Crystal record: CaNiAlSi2 (I-4m2)

CaNiAlSi2 was derived from CaPdAlSi2 (I-4m2) by replacing Pd by Ni.

Method
r2SCAN: meta-GGA DFT (our DFT code), gave the structure
HSE06: hybrid DFT (our DFT code), relaxed for itself
PBEsol: plane-wave DFT (our DFT code), relaxed for itself

Computing times, on virtual CPUs of a shared AMD EPYC server
Method | k-points | One run
r2SCAN (our DFT code) | 9×9×9 | 44 s on 1 CPU
PBEsol (our DFT code) | 9×9×9 | 23 s on 1 CPU
LAK (VASP) | 9×9×9 | not given
mBEEF (VASP) | 9×9×9 | not given
HSE06 (our DFT code) | 7×7×7 | 66 s on 2 CPUs
RPA@r2SCAN (VASP) | n/a | not given
PBEsol+DMFT (w2dynamics) | 12×12×12 | not given
One run is the wall time to compute the 5-atom cell from scratch, at fixed geometry with those k-points, plus any analysis of its bands, orbitals and charges, which differs between methods. The RPA's time for a cell covers about twenty starts of its program, on the primitive cell and several k-meshes, which count as one run. DMFT's k-points and times are for primitive cells, which can have fewer atoms, and one run covers its bands and all the iterations of its loop.

The properties listed below are for a state with no moment on Ni. HSE06 tends to make a metal's bands too wide and its moments too large, so a GGA is often nearer to measurement. The density of states is a broadened average over interpolated bands, and can be 20% or more from the value at the Fermi level itself.

Properties
Formation energy (eV/atom): r2SCAN gives −0.532, HSE06 gives −0.515, PBEsol gives −0.552
Volume per atom (Å³): r2SCAN gives 16.40, HSE06 gives 16.43, PBEsol gives 16.12
Bulk modulus (GPa): HSE06 gives 101, PBEsol gives 102
Density of states at E_F (states/eV per atom): r2SCAN gives 0.24, HSE06 gives 0.19, PBEsol gives 0.24
Shear modulus (GPa): HSE06 gives 64, PBEsol gives 65
Debye temperature from elasticity (K): HSE06 gives 543, PBEsol gives 544

It has no band gap in r2SCAN, and the states at the Fermi level are mainly Si p and Ni d. It has none in HSE06 either. Dynamical mean-field theory (PBEsol+DMFT in w2dynamics; U = 8.5 eV and J = 0.93 eV on Ni d) describes the paramagnet at 600 K. Such results depend on U and J. The paramagnet is a Fermi liquid. It has a mass enhancement of 1.1 and no large unscreened d moment.

Stability
At 0 K, r2SCAN finds no imaginary vibration at the zone centre. The RPA's numerical error is about 5 meV per atom in a crystal with a clear gap and 15 in one without, or at times three times that, so it doesn't resolve smaller differences. Its formation energies count from magnetic elements whose own energies can be 0.1 to 0.2 eV per atom off. In RPA@r2SCAN (VASP), at the r2SCAN geometry, this crystal's formation energy from the elements is −0.458 eV/atom.

Structure
data_CaNiAlSi2
_symmetry_space_group_name_H-M 'I-4m2'
_symmetry_Int_Tables_number 119
_cell_length_a 3.979
_cell_length_b 3.979
_cell_length_c 10.358
_cell_angle_alpha 90
_cell_angle_beta 90
_cell_angle_gamma 90
loop_
_atom_site_label
_atom_site_fract_x
_atom_site_fract_y
_atom_site_fract_z
Al1 0 0.5 0.25
Si1 0 0 0.3846
Ca1 0 0 0
Ni1 0.5 0 0.25